Relaxed structures: Mg4Nb2O9

The Mg and Nb atoms of Mg4Nb2O9 were arranged in different patterns on the sites that they share. All patterns used one cell of 30 atoms with 12 of these sites, and the atoms and the lattice relaxed.

Mg4Nb2O9 (P321), P321 order with 50% unlike pairs, relaxed in PBEsol (Quantum ESPRESSO) (doubtful: two programs disagree under PBEsol):
{"group": "P321", "cell": {"a": 5.227, "c": 14.125}, "sites": [["Mg", "2c", 0, 0, 0.0896], ["Mg", "2c", 0, 0, 0.3909], ["Mg", "2d", "1/3", "2/3", 0.0395], ["Mg", "2d", "1/3", "2/3", 0.2654], ["Nb", "2d", "1/3", "2/3", 0.5714], ["Nb", "2d", "1/3", "2/3", 0.782], ["O", "3e", 0, 0.6974, 0], ["O", "3f", 0, 0.3203, 0.5], ["O", "6g", 0.0105, 0.3507, 0.1792], ["O", "6g", 0.0408, 0.6606, 0.659]]}

Mg4Nb2O9 (P321), P321 order with 50% unlike pairs, relaxed in r2SCAN (VASP) (doubtful: two programs disagree under PBEsol):
{"group": "P321", "cell": {"a": 5.215, "c": 14.095}, "sites": [["Mg", "2c", 0, 0, 0.0888], ["Mg", "2c", 0, 0, 0.392], ["Mg", "2d", "1/3", "2/3", 0.0412], ["Mg", "2d", "1/3", "2/3", 0.2653], ["Nb", "2d", "1/3", "2/3", 0.5724], ["Nb", "2d", "1/3", "2/3", 0.7847], ["O", "3e", 0, 0.6961, 0], ["O", "3f", 0, 0.3182, 0.5], ["O", "6g", 0.0129, 0.3516, 0.178], ["O", "6g", 0.0397, 0.6614, 0.6596]]}

Mg4Nb2O9 (P3), relaxed in PBEsol (Quantum ESPRESSO):
{"group": "P3", "cell": {"a": 5.162, "c": 14.181}, "sites": [["Mg", "1a", 0, 0, 0.4771], ["Mg", "1a", 0, 0, 0.6818], ["Mg", "1a", 0, 0, 0.8685], ["Mg", "1b", "1/3", "2/3", 0.3559], ["Mg", "1b", "1/3", "2/3", 0.6607], ["Mg", "1b", "1/3", "2/3", 0.8391], ["Mg", "1c", "2/3", "1/3", 0.0222], ["Mg", "1c", "2/3", "1/3", 0.7882], ["Nb", "1a", 0, 0, 0.1765], ["Nb", "1b", "1/3", "2/3", 0.0263], ["Nb", "1c", "2/3", "1/3", 0.3203], ["Nb", "1c", "2/3", "1/3", 0.5305], ["O", "3d", 0.0111, 0.688, 0.1035], ["O", "3d", 0.0217, 0.3728, 0.9441], ["O", "3d", 0.0336, 0.7032, 0.7648], ["O", "3d", 0.3208, 0.0055, 0.2643], ["O", "3d", 0.3232, 0.0154, 0.5858], ["O", "3d", 0.3815, 0.3412, 0.4219]]}

Mg4Nb2O9 (P3), relaxed in r2SCAN (VASP):
{"group": "P3", "cell": {"a": 5.15, "c": 14.173}, "sites": [["Mg", "1a", 0, 0, 0.4782], ["Mg", "1a", 0, 0, 0.6821], ["Mg", "1a", 0, 0, 0.8672], ["Mg", "1b", "1/3", "2/3", 0.3564], ["Mg", "1b", "1/3", "2/3", 0.6614], ["Mg", "1b", "1/3", "2/3", 0.8385], ["Mg", "1c", "2/3", "1/3", 0.0215], ["Mg", "1c", "2/3", "1/3", 0.7904], ["Nb", "1a", 0, 0, 0.1762], ["Nb", "1b", "1/3", "2/3", 0.0255], ["Nb", "1c", "2/3", "1/3", 0.3205], ["Nb", "1c", "2/3", "1/3", 0.5317], ["O", "3d", 0.0081, 0.6858, 0.1027], ["O", "3d", 0.021, 0.3729, 0.943], ["O", "3d", 0.0325, 0.7023, 0.7648], ["O", "3d", 0.321, 0.0034, 0.2643], ["O", "3d", 0.3219, 0.0139, 0.5864], ["O", "3d", 0.3798, 0.3405, 0.4223]]}

Mg4Nb2O9 (P321), P321 order with 8% unlike pairs, relaxed in HSE06 (VASP):
{"group": "P321", "cell": {"a": 5.121, "c": 14.206}, "sites": [["Mg", "2c", 0, 0, 0.0827], ["Mg", "2d", "1/3", "2/3", 0.0764], ["Mg", "2d", "1/3", "2/3", 0.2674], ["Mg", "2d", "1/3", "2/3", 0.8823], ["Nb", "2c", 0, 0, 0.2722], ["Nb", "2d", "1/3", "2/3", 0.5741], ["O", "3e", 0, 0.3322, 0], ["O", "3f", 0, 0.6053, 0.5], ["O", "6g", 0.0232, 0.3374, 0.6632], ["O", "6g", 0.0317, 0.7092, 0.1764]]}

Mg4Nb2O9 (P321), P321 order with 8% unlike pairs, relaxed in PBEsol (Quantum ESPRESSO):
{"group": "P321", "cell": {"a": 5.136, "c": 14.238}, "sites": [["Mg", "2c", 0, 0, 0.083], ["Mg", "2d", "1/3", "2/3", 0.0764], ["Mg", "2d", "1/3", "2/3", 0.2681], ["Mg", "2d", "1/3", "2/3", 0.8817], ["Nb", "2c", 0, 0, 0.2724], ["Nb", "2d", "1/3", "2/3", 0.5744], ["O", "3e", 0, 0.3319, 0], ["O", "3f", 0, 0.6084, 0.5], ["O", "6g", 0.0225, 0.3382, 0.6628], ["O", "6g", 0.0321, 0.7086, 0.1766]]}

Mg4Nb2O9 (P321), P321 order with 8% unlike pairs, relaxed in r2SCAN (VASP):
{"group": "P321", "cell": {"a": 5.121, "c": 14.232}, "sites": [["Mg", "2c", 0, 0, 0.0826], ["Mg", "2d", "1/3", "2/3", 0.0767], ["Mg", "2d", "1/3", "2/3", 0.2665], ["Mg", "2d", "1/3", "2/3", 0.8839], ["Nb", "2c", 0, 0, 0.2719], ["Nb", "2d", "1/3", "2/3", 0.5742], ["O", "3e", 0, 0.3322, 0], ["O", "3f", 0, 0.6127, 0.5], ["O", "6g", 0.0198, 0.3381, 0.6634], ["O", "6g", 0.0315, 0.7075, 0.1755]]}
